Monoclinic InYTe3 from first principles

This crystal was derived from BiSbTe3 (Cc; itself made from Sb2Te3 by substitution) by replacing Bi by In, then replacing Sb by Y.

We optimised the atoms and lattice with plane-wave PBE in VASP, keeping the symmetry. We then ran the hybrid HSE06@PBE (GPAW), mBJ (VASP) and LDA (Quantum ESPRESSO) on the result.

Computing times, on virtual CPUs of a shared server
Method | k-points | One run
PBE (VASP) | 4×4×3 | not given
LDA (Quantum ESPRESSO) | 4×4×3 | 6.2 min on 2 CPUs
mBJ (VASP) | 4×4×3 | not given
HSE06@PBE (GPAW) | 2×2×2 | not given
One run is the wall time to compute the 10-atom cell from scratch, at fixed geometry with those k-points, plus any analysis of its bands, orbitals and charges, which differs between methods.

The cell's proportions changed by 23% as it relaxed. Spin-orbit coupling is left out of the properties listed below, though the crystal holds Te.

data_InYTe3
_symmetry_space_group_name_H-M 'Cc'
_symmetry_Int_Tables_number 9
_cell_length_a 13.445
_cell_length_b 7.484
_cell_length_c 7.947
_cell_angle_alpha 90
_cell_angle_beta 110.11
_cell_angle_gamma 90
loop_
_atom_site_label
_atom_site_fract_x
_atom_site_fract_y
_atom_site_fract_z
Y1 0.3383 0.1612 0.2871
Te1 0.3182 0.5423 0.0922
Te2 0.1761 0.0218 0.9245
Te3 0.4912 0.0627 0.6704
In1 0.1761 0.6409 0.2758

Y has 6 Te at 3.03 to 3.37 Å; In has 4 Te at 2.79 to 2.92 Å.

Property | Method and value
Band gap (eV) | PBE gives 0.62, HSE06@PBE gives 1.29, mBJ gives 1.04, LDA gives 0.51
Formation energy (eV/atom) | PBE gives −0.764
Volume per atom (Å³) | PBE gives 37.55
Harmonic-mean electron mass (m_e) | PBE gives 0.517

In PBE the gap is direct; the valence edge is mainly Te p; the conduction edge is mainly Y d, In s and Te p. The machine-learned potential MACE-MPA-0 has no result, as it relaxes the crystal to another structure.